Relaxed structures: Rh3Co

One point defect at a time was put into Rh3Co: Co vacancy; Rh-on-Co antisite; Rh vacancy. The perfect cell has 24 atoms. Its lattice was held, and the atoms relaxed.

Rh3Co (P63/mmc), spin-polarized, relaxed in r2SCAN:
{"group": "P6_3/mmc", "cell": {"a": 5.339, "c": 4.288}, "sites": [["Co", "2c", "1/3", "2/3", 0.25], ["Rh", "6h", 0.1687, 0.3373, 0.75]]}

A neutral Co vacancy in Rh3Co (P63/mmc), 24-atom cell, spin-polarized, relaxed in r2SCAN:
{"group": "R32", "cell": {"a": 9.247, "c": 12.863}, "sites": [["Co", "6c", 0, 0, 0.333], ["Co", "9e", 0, 0.3341, 0.5], ["Rh", "9d", 0, 0.4985, 0], ["Rh", "9e", 0, 0.8348, 0.5], ["Rh", "18f", 0, 0.4986, 0.6659], ["Rh", "18f", 0.0011, 0.8379, 0.1655]]}

A neutral Co vacancy in Rh3Co (P63/mmc), 24-atom cell, spin-polarized, relaxed in PBEsol:
{"group": "R32", "cell": {"a": 9.177, "c": 12.78}, "sites": [["Co", "6c", 0, 0, 0.1677], ["Co", "9d", 0, 0.3336, 0], ["Rh", "9d", 0, 0.8347, 0], ["Rh", "9e", 0, 0.4976, 0.5], ["Rh", "18f", 0.0004, 0.8377, 0.6655], ["Rh", "18f", 0.0012, 0.4984, 0.1661]]}

A neutral Rh-on-Co antisite in Rh3Co (P63/mmc), 24-atom cell, spin-polarized, relaxed in r2SCAN:
{"group": "R32", "cell": {"a": 9.247, "c": 12.863}, "sites": [["Co", "6c", 0, 0, 0.334], ["Co", "9e", 0, 0.3331, 0.5], ["Rh", "3a", 0, 0, 0], ["Rh", "9d", 0, 0.4981, 0], ["Rh", "9e", 0, 0.8358, 0.5], ["Rh", "18f", 0.0007, 0.835, 0.1681], ["Rh", "18f", 0.0028, 0.4997, 0.3332]]}

A neutral Rh-on-Co antisite in Rh3Co (P63/mmc), 24-atom cell, spin-polarized, relaxed in PBEsol:
{"group": "R32", "cell": {"a": 9.177, "c": 12.78}, "sites": [["Co", "6c", 0, 0, 0.1662], ["Co", "9d", 0, 0.3332, 0], ["Rh", "3b", 0, 0, 0.5], ["Rh", "9d", 0, 0.8364, 0], ["Rh", "9e", 0, 0.4982, 0.5], ["Rh", "18f", 0.0006, 0.8345, 0.6677], ["Rh", "18f", 0.003, 0.4998, 0.8333]]}

A neutral Rh vacancy in Rh3Co (P63/mmc), 24-atom cell, spin-polarized, relaxed in r2SCAN:
23
Lattice="5.3386 0 4.2876 -2.6693 4.6233 4.2876 -2.6693 -4.6233 4.2876" pbc="T T T"
Rh 0.014 -1.552 3.218
Rh -1.355 0.777 3.219
Rh 1.367 0.832 3.218
Co 2.671 1.562 5.342
Rh -2.669 -3.08 5.359
Co -0.002 -3.061 5.377
Rh -1.326 -0.804 5.392
Rh 1.329 -0.804 5.383
Rh 3.982 -0.782 5.355
Co -2.669 1.529 5.359
Rh -0.002 1.547 5.371
Rh -1.313 3.841 5.364
Rh 1.302 -3.791 7.501
Co -2.655 -1.536 7.497
Co 2.655 -1.536 7.51
Rh -3.983 0.777 7.5
Rh -1.338 0.764 7.505
Rh 1.338 0.764 7.502
Co 0 3.104 7.503
Rh 2.655 3.071 7.501
Rh -1.329 -0.804 9.623
Rh 1.326 -0.804 9.614
Rh 0.002 1.547 9.636

A neutral Rh vacancy in Rh3Co (P63/mmc), 24-atom cell, spin-polarized, relaxed in PBEsol:
23
Lattice="5.2984 0 4.2601 -2.6492 4.5886 4.2601 -2.6492 -4.5886 4.2601" pbc="T T T"
Rh 0.013 -1.546 3.207
Rh -1.342 0.771 3.197
Rh 1.363 0.821 3.199
Rh -2.649 -3.044 5.325
Co -0.001 -3.033 5.336
Rh 3.951 -0.774 5.323
Co -2.649 1.521 5.325
Rh 0.001 1.545 5.331
Co 2.651 1.556 5.314
Rh -1.301 3.815 5.327
Rh -1.316 -0.799 5.36
Rh 1.32 -0.799 5.358
Co -2.639 -1.532 7.449
Rh 2.636 3.042 7.443
Rh 1.287 -3.768 7.451
Co 2.639 -1.532 7.462
Rh -3.956 0.771 7.453
Rh -1.328 0.758 7.457
Rh 1.328 0.758 7.454
Co 0 3.071 7.455
Rh -1.32 -0.799 9.553
Rh 1.316 -0.799 9.551
Rh -0.001 1.545 9.579
